Relaxed structures: CuGaO2

One point defect at a time was put into CuGaO2: O vacancy (site 1 of 2); O vacancy (site 2 of 2); Ga vacancy. The perfect cell has 32 atoms. Its lattice was held, and the atoms relaxed.

A neutral O vacancy (site 1 of 2) in CuGaO2 (Pna21), 32-atom cell, relaxed in PBEsol:
31
Lattice="0 -5.4235 -5.3375 0 -5.4235 5.3375 -6.4443 0 5.3375" pbc="T T T"
Cu -1.068 -5.175 -2.39
O -0.82 -3.201 -2.231
O -0.711 -6.231 -0.37
O -4.083 -5.933 -0.402
Ga -0.731 -2.684 -0.418
Ga -0.605 -8.12 -0.34
O -0.556 -0.838 -0.29
Cu -2.127 -5.086 0.256
O -2.362 -3.157 0.436
O -2.323 -8.627 0.462
Ga -5.605 -5.201 0.496
O -5.552 -5.948 2.238
Ga -2.458 -8.15 2.268
Ga -2.458 -2.742 2.272
Cu -5.414 -7.902 2.372
O -2.541 -6.305 2.412
O -2.556 -0.891 2.379
O -4.011 -3.551 2.921
Cu -1.068 -5.147 2.96
O -3.91 -9.043 3.081
Ga -4 -5.417 3.176
O -0.86 -3.22 3.177
O -4.137 -6.082 4.9
Cu -4.517 -8.266 4.959
Cu -4.246 -2.431 5.234
Cu -1.934 -5.076 5.614
O -5.743 -3.598 5.699
Ga -5.655 -5.471 5.796
Cu -5.658 -8.406 7.077
O -5.578 -6.078 7.55
Ga -4.055 -5.517 8.453

A neutral O vacancy (site 2 of 2) in CuGaO2 (Pna21), 32-atom cell, relaxed in PBEsol:
31
Lattice="0 -5.4235 -5.3375 0 -5.4235 5.3375 -6.4443 0 5.3375" pbc="T T T"
Cu -1.079 -5.173 -2.33
O -0.859 -3.182 -2.274
Ga -0.801 -8.207 -0.507
O -0.685 -6.332 -0.47
O -4.059 -5.949 -0.454
Ga -0.765 -2.686 -0.465
Cu -2.135 -5.194 0.213
O -2.357 -8.671 0.428
Ga -5.649 -5.444 0.446
O -2.342 -3.233 0.413
Ga -2.485 -8.102 2.212
O -5.563 -5.97 2.236
Ga -2.421 -2.814 2.23
Cu -5.215 -7.853 2.433
O -2.466 -6.222 2.397
O -2.573 -0.946 2.376
Cu -0.395 -5.573 2.821
O -3.989 -3.527 2.926
O -3.898 -9.122 2.956
Ga -3.984 -5.39 3.148
O -0.906 -3.47 3.106
O -0.675 -6.221 4.92
O -4.109 -5.897 4.95
Cu -4.379 -7.809 5.135
Cu -4.355 -2.457 5.06
O -5.787 -3.639 5.609
O -5.787 -9.008 5.696
Ga -5.752 -5.518 5.917
Cu -2.3 -5.222 6.051
Cu -5.522 -7.611 7.61
Ga -4.209 -5.578 8.354

A neutral Ga vacancy in CuGaO2 (Pna21), 32-atom cell, spin-polarized, relaxed in PBEsol:
31
Lattice="0 -5.4235 -5.3375 0 -5.4235 5.3375 -6.4443 0 5.3375" pbc="T T T"
Cu -0.568 -5.267 -2.272
O -0.934 -3.348 -2.154
Ga -0.818 -8.107 -0.386
Ga -0.716 -2.655 -0.423
O -0.729 -6.245 -0.348
O -4.012 -5.767 -0.343
O -2.391 -8.828 0.374
Ga -5.631 -5.37 0.451
O -2.257 -3.223 0.49
Cu -2.522 -5.163 0.86
O -5.786 -6.242 2.047
Ga -2.452 -8.269 2.139
O -2.38 -6.45 2.212
Ga -2.227 -2.412 2.172
O -2.31 -0.528 2.212
Cu -5.255 -7.985 2.317
Cu -5.64 -2.779 2.487
O -3.874 -9.117 3.043
Cu -1.252 -5.208 3.003
O -3.854 -2.453 3.014
Ga -3.966 -0.274 3.135
O -0.905 -3.284 3.179
Cu -4.053 -7.791 4.446
Cu -4.297 -3.069 4.706
O -0.634 -6.202 4.854
O -4.198 -6.09 5.118
Cu -2.43 -5.575 5.366
O -5.849 -8.934 5.84
O -5.771 -3.576 5.814
Ga -5.735 -5.504 5.898
O -5.663 -5.934 7.691
